Sn2TiTe5Se (Cm)

Sn2TiTe5Se was modelled from Zr2TiSe6 (P-31m; itself made from ZrSe2 by substitution) by replacing Zr by Sn, then replacing 83.3% of the Se by Te in an ordered pattern.

We optimised the atoms and lattice with plane-wave rev-vdW-DF2 in Quantum ESPRESSO, keeping the symmetry. We then ran the hybrid HSE06 (VASP), r2SCAN+rVV10 (VASP) and mBEEF (VASP) on the result.

Computing times, on virtual CPUs of a shared Intel Xeon server
Method | k-points | One run
rev-vdW-DF2 (Quantum ESPRESSO) | 6×6×5 | 7.7 min on 16 CPUs
r2SCAN+rVV10 (VASP) | 6×6×5 | not given
mBEEF (VASP) | 6×6×5 | not given
HSE06 (VASP) | 6×6×6 | not given
PBEsol+DMFT (w2dynamics) | 6×6×6 | not given
One run is the wall time to compute the 9-atom cell from scratch, at fixed geometry with those k-points, plus any analysis of its bands, orbitals and charges, which differs between methods. HSE06 (VASP) takes its exact exchange from every second k-point along each axis. DMFT's k-points and times are for primitive cells, which can have fewer atoms, and one run covers its bands and all the iterations of its loop.

HSE06 tends to make a metal's bands too wide and its moments too large, so a GGA is often nearer to measurement. mBEEF is a meta-GGA that was fitted to molecules, solids and adsorption together. The density of states is a broadened average over interpolated bands, and can be 20% or more from the value at the Fermi level itself.

Formation energy (eV/atom): rev-vdW-DF2 gives −0.323
Volume per atom (Å³): rev-vdW-DF2 gives 29.64
Density of states within 0.4 eV of E_F (states/eV per atom): rev-vdW-DF2 gives 0.70, HSE06 gives 0.51, r2SCAN+rVV10 gives 0.63, mBEEF gives 0.63

It has no band gap in rev-vdW-DF2. It has none in HSE06 either. Dynamical mean-field theory (PBEsol+DMFT in w2dynamics; U = 3.7 eV and J = 0.57 eV on Ti d; a static U of 3 eV on Se p and 2 eV on Te p) describes the paramagnet at 600 K. Such results depend on U and J, and some true Mott insulators stay metals. The paramagnet is a Fermi liquid. It has a mass enhancement of 1.1 and no large unscreened d moment.

Its rev-vdW-DF2 energy of mixing from Sn2TiSe6 and Sn2TiTe6 in the P-31m structure is −4 meV/atom.

data_Sn2TiTe5Se
_symmetry_space_group_name_H-M 'Cm'
_symmetry_Int_Tables_number 8
_cell_length_a 7.245
_cell_length_b 12.657
_cell_length_c 5.819
_cell_angle_alpha 90
_cell_angle_beta 90.67
_cell_angle_gamma 90
loop_
_atom_site_label
_atom_site_fract_x
_atom_site_fract_y
_atom_site_fract_z
Ti1 0.0311 0 0.0128
Te1 0.3451 0.3497 0.2888
Te2 0.1497 0.1558 0.7115
Te3 0.6949 0 0.7335
Se1 0.3081 0 0.2536
Sn1 0.4881 0.1675 0.9998